Relaxed structures: CuAl2O4

In CuAl2O4, one Cu atom in 4 was replaced by Be or Sc. All runs used one cell of 28 atoms, in which the atoms and the lattice relaxed.

Be substituting for Cu in CuAl2O4 (Fd-3m), 1 in 4, spin-polarized, relaxed in PBEsol:
{"group": "P-4m2", "cell": {"a": 5.64, "c": 8.025}, "sites": [["Al", "4j", 0, 0.2538, 0.3798], ["Al", "4k", 0.2522, 0.5, 0.1307], ["Be", "1c", 0.5, 0.5, 0.5], ["Cu", "1a", 0, 0, 0], ["Cu", "2g", 0, 0.5, 0.7518], ["O", "4j", 0, 0.2225, 0.612], ["O", "4j", 0, 0.2803, 0.1464], ["O", "4k", 0.2433, 0.5, 0.3749], ["O", "4k", 0.276, 0.5, 0.8908]]}

Be substituting for Cu in CuAl2O4 (Fd-3m), 1 in 4, spin-polarized, relaxed in r2SCAN:
{"group": "P-4m2", "cell": {"a": 5.634, "c": 8.02}, "sites": [["Al", "4j", 0, 0.2547, 0.3795], ["Al", "4k", 0.2535, 0.5, 0.1299], ["Be", "1c", 0.5, 0.5, 0.5], ["Cu", "1a", 0, 0, 0], ["Cu", "2g", 0, 0.5, 0.75], ["O", "4j", 0, 0.2226, 0.6113], ["O", "4j", 0, 0.2807, 0.1471], ["O", "4k", 0.2423, 0.5, 0.3749], ["O", "4k", 0.2775, 0.5, 0.8902]]}

Sc substituting for Cu in CuAl2O4 (Fd-3m), 1 in 4, spin-polarized, relaxed in PBEsol:
{"group": "P-4m2", "cell": {"a": 5.758, "c": 8.11}, "sites": [["Al", "4j", 0, 0.2442, 0.3721], ["Al", "4k", 0.2477, 0.5, 0.1202], ["Cu", "1a", 0, 0, 0], ["Cu", "2g", 0, 0.5, 0.7557], ["O", "4j", 0, 0.2226, 0.6094], ["O", "4j", 0, 0.2811, 0.1405], ["O", "4k", 0.2199, 0.5, 0.3619], ["O", "4k", 0.2831, 0.5, 0.8872], ["Sc", "1c", 0.5, 0.5, 0.5]]}

Sc substituting for Cu in CuAl2O4 (Fd-3m), 1 in 4, spin-polarized, relaxed in r2SCAN:
{"group": "P-4m2", "cell": {"a": 5.79, "c": 8.012}, "sites": [["Al", "4j", 0, 0.2435, 0.3729], ["Al", "4k", 0.2469, 0.5, 0.1211], ["Cu", "1a", 0, 0, 0], ["Cu", "2g", 0, 0.5, 0.7624], ["O", "4j", 0, 0.2198, 0.6119], ["O", "4j", 0, 0.2837, 0.1396], ["O", "4k", 0.2179, 0.5, 0.3633], ["O", "4k", 0.2869, 0.5, 0.8847], ["Sc", "1c", 0.5, 0.5, 0.5]]}
